Relaxed structures: SiGe

The amount of Ga in strained SiGe was varied, by putting it in place of one Si atom in cells of 32, 16 and 8 atoms. In each cell the atoms and the lattice normal to the strained plane relaxed.

SiGe (Cmc21), under +2.4% of biaxial strain in the (10-10) plane, relaxed in PBEsol (GPAW):
{"group": "Cmc2_1", "cell": {"a": 4.007, "b": 6.708, "c": 6.618}, "sites": [["Ge", "4a", 0, 0.3314, 0.0638], ["Si", "4a", 0, 0.332, 0.4362]]}

Ga substituting for Si in SiGe (Cmc21), under +2.4% of biaxial strain in the (10-10) plane, 6.25% Ga, relaxed in PBEsol (GPAW):
32
Lattice="0 6.6196 -6.6852 0 6.6167 6.6823 8.0134 6.6182 -0.0014" pbc="T T T"
Ge 0 6.218 -4.475
Si 4.016 10.349 -4.487
Ge 0 2.85 -2.19
Si 4.009 7.041 -2.218
Si 0 7.077 -2.227
Ge 0 9.524 -2.195
Ge 4.017 9.497 -2.226
Si 4.005 13.659 -2.219
Si 1.992 3.73 -1.129
Ge 1.995 6.184 -1.145
Ge 6.004 6.181 -1.116
Si 2.026 10.347 -1.12
Si 6.021 10.349 -1.13
Ge 2.01 12.8 -1.118
Ge 6.018 12.802 -1.146
Si 5.988 16.966 -1.122
Ge 2.006 2.903 1.138
Si 2.023 7.037 1.115
Si 6.02 7.076 1.134
Ge 2.022 9.473 1.125
Ge 6.007 9.521 1.136
Si 1.993 13.694 1.133
Si 5.991 13.655 1.113
Ge 5.991 16.091 1.123
Si 0 3.749 2.219
Ge 0 6.203 2.21
Ge 4.021 6.18 2.205
Si 3.998 10.348 2.197
Ga 0 10.369 2.203
Ge 3.993 12.798 2.203
Si 0 7.032 4.49
Ge 3.997 9.495 4.458

Ga substituting for Si in SiGe (Cmc21), under +2.4% of biaxial strain in the (10-10) plane, 12.5% Ga, relaxed in PBEsol (GPAW):
16
Lattice="-4.0067 -6.6182 0.0067 4.0067 -6.6182 0.0067 -4.0067 -0.0069 6.6793" pbc="T T T"
Ge -1.989 -10.372 1.138
Si -2.022 -6.177 1.129
Si 2.022 -6.177 1.129
Ge -2.018 -3.754 1.131
Si 0 -9.505 2.201
Ge -4.007 -7.021 2.224
Ge 0 -7.041 2.206
Ga 0 -2.846 2.209
Ge -4.007 -10.419 4.5
Si -4.007 -6.165 4.465
Si 0 -6.229 4.489
Ge -4.007 -3.716 4.477
Si -2.021 -9.51 5.567
Ge -5.992 -7.061 5.559
Ge -2.021 -7.061 5.559
Si -1.986 -2.892 5.56

Ga substituting for Si in SiGe (Cmc21), under +2.4% of biaxial strain in the (10-10) plane, 25% Ga, relaxed in PBEsol (GPAW):
8
Lattice="-4.0067 0 0 0 -0.0013 -6.7314 -2.0033 -6.6175 3.3644" pbc="T T T"
Ga -4.007 -2.846 -4.517
Ge -4.007 -0.396 -4.532
Si -4.007 -6.147 -2.219
Ge -4.007 -3.722 -2.204
Si -2.003 -2.886 -1.107
Ge -2.003 -0.427 -1.116
Si -2.003 -6.229 1.107
Ge -2.003 -3.823 1.12
